Relaxed structures: TaN

Biaxial strain was applied to TaN in the (0001) plane. Positive strain is tensile. The atoms and the rest of the lattice relaxed, so that the only stress is the imposed one.

TaN (P-62m), -1% biaxial strain in the (0001) plane, relaxed in PBEsol (GPAW):
{"group": "P-62m", "cell": {"a": 5.132, "c": 2.912}, "sites": [["N", "3f", 0, 0.3948, 0], ["Ta", "1a", 0, 0, 0], ["Ta", "2d", "1/3", "2/3", 0.5]]}

TaN (P-62m), -2% biaxial strain in the (0001) plane, relaxed in PBEsol (GPAW):
{"group": "P-62m", "cell": {"a": 5.081, "c": 2.929}, "sites": [["N", "3f", 0, 0.3964, 0], ["Ta", "1a", 0, 0, 0], ["Ta", "2d", "1/3", "2/3", 0.5]]}

TaN (P-62m), -3% biaxial strain in the (0001) plane, other dimensions held, relaxed in PBEsol (GPAW):
{"group": "P-62m", "cell": {"a": 5.029, "c": 2.897}, "sites": [["N", "3f", 0, 0.3976, 0], ["Ta", "1a", 0, 0, 0], ["Ta", "2d", "1/3", "2/3", 0.5]]}
